Relaxed structures: Cs

Films of Cs with (110) faces were cut to different thicknesses. Each has the bulk's composition, and bare surfaces. The in-plane lattice was held at the bulk's, and all atoms relaxed.

The (110) surface of Cs (Fm-3m), 8.1 Å film, relaxed in PBEsol (GPAW):
3
Lattice="5.371 0 0 0 7.5958 0 0 0 18.3709" pbc="T T F"
Cs 2.686 3.798 6.504
Cs 0 0 9.185
Cs 2.686 3.798 11.867

The (110) surface of Cs (Fm-3m), 10.7 Å film, relaxed in PBEsol (GPAW):
4
Lattice="5.371 0 0 0 7.5958 0 0 0 21.0564" pbc="T T F"
Cs 2.686 3.798 6.57
Cs 0 0 9.209
Cs 2.686 3.798 11.847
Cs 0 0 14.486

The (110) surface of Cs (Fm-3m), 13.4 Å film, relaxed in PBEsol (GPAW):
5
Lattice="5.371 0 0 0 7.5958 0 0 0 23.7419" pbc="T T F"
Cs 2.686 3.798 6.505
Cs 0 0 9.171
Cs 2.686 3.798 11.871
Cs 0 0 14.57
Cs 2.686 3.798 17.237

The (110) surface of Cs (Fm-3m), 16.1 Å film, relaxed in PBEsol (GPAW):
6
Lattice="5.371 0 0 0 7.5958 0 0 0 26.4273" pbc="T T F"
Cs 2.686 3.798 6.578
Cs 0 0 9.187
Cs 2.686 3.798 11.875
Cs 0 0 14.552
Cs 2.686 3.798 17.24
Cs 0 0 19.849
